Computed properties of CuSbPBr (P3m1)

CuSbPBr was built from CuSbPI (P3m1; itself made from MnTe by substitution) by replacing I by Br.

VASP relaxed the cell in PBE+D3(BJ), with PBE PAW potentials (P, Cu, Br, Sb), a 500 eV cutoff, Gaussian smearing of 0.02 eV. That geometry also served for the hybrid r2SCANh (VASP). A copy was also relaxed with the machine-learned potential MACE-MPA-0+D3(BJ).

Computing times, on virtual CPUs of a shared server
Method | k-points | One run
PBE+D3(BJ) (VASP) | 9×9×4 | not given
SCAN (GPAW) | 9×9×4 | 3.8 min on 2 CPUs
r2SCANh (VASP) | 5×5×2 | not given
MACE-MPA-0+D3(BJ) | n/a | 1.2 s on 1 CPU
One run is the wall time to compute the 4-atom cell from scratch, at fixed geometry with those k-points, plus any analysis of its bands, orbitals and charges, which differs between methods.

The r2SCANh k-mesh misses a band edge, which was reached by a step of 0.27 eV along the PBE+D3(BJ) bands. The formation energy's elemental references include the Br2 molecule and orthorhombic P.

The crystal is trigonal (P3m1). Its primitive cell in JSON:
{"lattice_angstrom": [[3.7887, 0.0, 0.0], [-1.8943, 3.2811, 0.0], [0.0, 0.0, 6.9304]], "species": ["P", "Cu", "Sb", "Br"], "fractional": [[0.6667, 0.3333, 0.7138], [0.0, 0.0, 0.5323], [0.0, 0.0, 0.9331], [0.3333, 0.6667, 0.3209]]}

Cu has 3 Br at 2.63, 3 P at 2.52 and 1 Sb at 2.78 Å.

Property | PBE+D3(BJ) | r2SCANh | MACE-MPA-0+D3(BJ)
Band gap (eV) | 0.09 | 0.58 | n/a
Formation energy (eV/atom) | −0.135 | n/a | −0.165
Volume per atom (Å³) | 21.54 | n/a | 21.08
Bulk modulus (GPa) | n/a | n/a | 49
Highest TO phonon at Γ (cm⁻¹) | 301 | n/a | 232

At 0 K, PBE+D3(BJ) finds no imaginary vibration at the zone centre.